Relaxed structures: Ca4AsSbO

Films of Ca4AsSbO with (100) faces were cut to different thicknesses. Each has the bulk's composition, and bare surfaces. Indices refer to the conventional cell of the ordered crystal (I4mm). The in-plane lattice was held at the bulk's, and all atoms relaxed.

The (100) surface of Ca4AsSbO (I4mm), 4.6 Å film, relaxed in PBEsol (Quantum ESPRESSO):
14
Lattice="15.9681 0 0 0 4.5556 0 0 0 15.2814" pbc="T T F"
Ca 15.335 0 5.623
Ca 3.794 2.278 5.679
O 14.927 2.278 5.844
Sb 2.23 0 6.803
As 6.292 2.278 6.912
Ca 13.08 2.278 7.045
Ca 8.214 0 7.475
Ca 0.23 2.278 7.806
Ca 5.096 0 8.237
As 14.276 0 8.369
Sb 10.214 2.278 8.478
O 6.943 0 9.438
Ca 11.778 0 9.603
Ca 7.351 2.278 9.659

The (100) surface of Ca4AsSbO (I4mm), 6.8 Å film, relaxed in PBEsol (Quantum ESPRESSO):
21
Lattice="15.9681 0 0 0 4.5556 0 0 0 17.5629" pbc="T T F"
Ca 7.877 0 6.266
Sb 10.22 2.278 6.338
Ca 15.79 0 6.404
O 15.393 2.278 6.527
As 5.972 2.278 6.69
Ca 3.287 2.278 6.782
Ca 13.159 2.278 6.921
Sb 2.197 0 8.781
Ca 5.674 0 8.781
O 8.066 0 8.781
Ca 10.478 0 8.781
As 13.814 0 8.781
Ca 8.062 2.278 8.781
Ca 15.9 2.278 8.781
Ca 13.159 2.278 10.642
Ca 3.287 2.278 10.781
As 5.972 2.278 10.873
O 15.393 2.278 11.036
Ca 15.79 0 11.159
Sb 10.22 2.278 11.225
Ca 7.877 0 11.297

The (100) surface of Ca4AsSbO (I4mm), 9.1 Å film, relaxed in PBEsol (Quantum ESPRESSO):
28
Lattice="15.9681 0 0 0 4.5556 0 0 0 19.8443" pbc="T T F"
Ca 15.663 0 6.346
Ca 7.966 0 6.397
O 15.306 2.278 6.392
Sb 10.19 2.278 6.64
Ca 3.306 2.278 6.722
As 5.995 2.278 6.829
Ca 13.14 2.278 7.017
Sb 2.203 0 8.422
Ca 15.941 2.278 8.647
Ca 5.538 0 8.79
Ca 10.619 0 8.772
As 13.815 0 8.768
Ca 8.029 2.278 8.831
O 8.018 0 8.925
O 0.034 2.278 10.919
Ca 0.045 0 11.013
Ca 2.634 2.278 11.072
As 5.831 2.278 11.076
Ca 13.522 2.278 11.054
Ca 7.957 0 11.197
Sb 10.187 2.278 11.423
Ca 5.156 0 12.827
As 13.979 0 13.015
Ca 11.29 0 13.123
Sb 2.206 0 13.205
Ca 15.95 2.278 13.447
O 7.322 0 13.452
Ca 7.679 2.278 13.499

The (100) surface of Ca4AsSbO (I4mm), 11.4 Å film, relaxed in PBEsol (Quantum ESPRESSO):
35
Lattice="15.9681 0 0 0 4.5556 0 0 0 22.1257" pbc="T T F"
Ca 7.877 0 6.273
Ca 15.707 0 6.436
Sb 10.205 2.278 6.39
O 15.337 2.278 6.538
As 5.924 2.278 6.744
Ca 3.24 2.278 6.8
Ca 13.131 2.278 7.069
Sb 2.224 0 8.698
O 7.996 0 8.741
Ca 10.572 0 8.709
Ca 8.038 2.278 8.703
Ca 5.582 0 8.781
Ca 15.912 2.278 8.767
As 13.814 0 8.859
Ca 8.006 0 11.063
Ca 15.904 0 11.063
Ca 3.028 2.278 11.063
As 5.91 2.278 11.063
Sb 10.263 2.278 11.063
Ca 13.326 2.278 11.063
O 15.757 2.278 11.063
Ca 5.582 0 13.344
As 13.814 0 13.266
Sb 2.224 0 13.428
O 7.996 0 13.385
Ca 10.572 0 13.417
Ca 8.038 2.278 13.423
Ca 15.912 2.278 13.358
Ca 13.131 2.278 15.057
Ca 3.24 2.278 15.325
As 5.924 2.278 15.382
O 15.337 2.278 15.588
Ca 15.707 0 15.689
Sb 10.205 2.278 15.736
Ca 7.877 0 15.853
